Relaxed structures: LiI

Hydrostatic pressure was applied to LiI. The atoms and the lattice relaxed at each pressure.

LiI (Fm-3m), relaxed in r2SCAN (VASP):
{"group": "Fm-3m", "cell": {"a": 5.995}, "sites": [["I", "4b", 0, 0, 0.5], ["Li", "4a", 0, 0, 0]]}

LiI (Fm-3m), at 0.5 GPa, relaxed in r2SCAN (VASP):
{"group": "Fm-3m", "cell": {"a": 5.951}, "sites": [["I", "4b", 0, 0, 0.5], ["Li", "4a", 0, 0, 0]]}

LiI (Fm-3m), at 0.5 GPa, relaxed in PBEsol (VASP):
{"group": "Fm-3m", "cell": {"a": 5.862}, "sites": [["I", "4b", 0, 0, 0.5], ["Li", "4a", 0, 0, 0]]}

LiI (Fm-3m), at 1 GPa, relaxed in r2SCAN (VASP):
{"group": "Fm-3m", "cell": {"a": 5.914}, "sites": [["I", "4b", 0, 0, 0.5], ["Li", "4a", 0, 0, 0]]}

LiI (Fm-3m), at 1 GPa, relaxed in PBEsol (VASP):
{"group": "Fm-3m", "cell": {"a": 5.824}, "sites": [["I", "4b", 0, 0, 0.5], ["Li", "4a", 0, 0, 0]]}

LiI (Fm-3m), at 2 GPa, relaxed in r2SCAN (VASP):
{"group": "Fm-3m", "cell": {"a": 5.847}, "sites": [["I", "4b", 0, 0, 0.5], ["Li", "4a", 0, 0, 0]]}

LiI (Fm-3m), at 2 GPa, relaxed in PBEsol (VASP):
{"group": "Fm-3m", "cell": {"a": 5.758}, "sites": [["I", "4b", 0, 0, 0.5], ["Li", "4a", 0, 0, 0]]}
